Cubic NbCo2Ag from first principles

This crystal was derived from NbCo2Al (Fm-3m) by replacing Al by Ag, then rearranging the Ag and Nb atoms into a pattern of space group Pm-3m.

How was it computed?
We optimised the atoms and lattice with plane-wave r2SCAN in VASP, keeping the symmetry. For comparison we relaxed it with PBEsol (VASP) and the machine-learned potential PET-OMat-S.

Computing times, on virtual CPUs of a shared Intel Xeon server
Method | k-points | One run
r2SCAN (VASP) | 5×5×5 | 4.9 min on 2 CPUs
PBEsol (VASP) | 5×5×5 | 3.3 min on 1 CPU
rMS-RPBEl (VASP) | 5×5×5 | 3.4 min on 4 CPUs
LAK (VASP) | 5×5×5 | 3.3 min on 8 CPUs
PET-OMat-S | n/a | under 1 s on 1 CPU
One run is the wall time to compute the 16-atom cell from scratch, at fixed geometry with those k-points, plus any analysis of its bands, orbitals and charges, which differs between methods.

The properties listed below are for a state with no moment on Co. Optical values are for the mean permittivity over polarisations, from direct transitions, broadened by 0.1 eV or more, and lack excitons, local fields and phonons. They have a k-mesh of their own (8×8×8), which can leave them a few per cent off. Free electrons have Gaussian fillings of 0.2 eV here, and an assumed damping of 0.1 eV. In tests on known metals, the reflectance of orange or red light was typically 5 points off, but up to 30 in coloured ones such as copper and gold.

Where are the atoms?
The crystal is cubic (Pm-3m). Its primitive cell in POSCAR format:
NbCo2Ag
1.0
0 6.0439 0
0 0 6.0439
6.0439 0 0
Ag Nb Co
4 4 8
Direct
0.5 0.5 0.5
0.5 0 0
0 0.5 0
0.5 0.5 0
0 0 0.5
0 0 0
0 0.5 0.5
0.5 0 0.5
0.2363 0.2363 0.2637
0.2363 0.7637 0.7363
0.7637 0.2363 0.7363
0.7637 0.7637 0.2637
0.7637 0.7637 0.7363
0.7637 0.2363 0.2637
0.2363 0.7637 0.2637
0.2363 0.2363 0.7363

What does the calculation predict?
Property | r2SCAN | PBEsol | PET-OMat-S
Formation energy (eV/atom) | 0.250 | 0.097 | 0.133
Volume per atom (Å³) | 13.80 | 13.50 | 14.24
Reflectance at 589 nm (%) | 61.3 | 63.8 | n/a
Refractive index at 589 nm | 3.83 | 3.53 | n/a

It has no band gap in r2SCAN, and the states at the Fermi level are mainly Co d. In GPAW, PBEsol gives a refractive index at 589 nm of 3.20 (while in VASP it gives 3.53). LAK in the program VASP disagrees on the formation energy, giving 0.445 eV/atom. The hybrid HSE06 in the program VASP has no result, as it failed a test of convergence.

What is known of its stability?
At 0 K, PET-OMat-S finds no imaginary vibration at the zone centre. In r2SCAN another ordering, of space group P4/mmm, lies 32 meV/atom lower.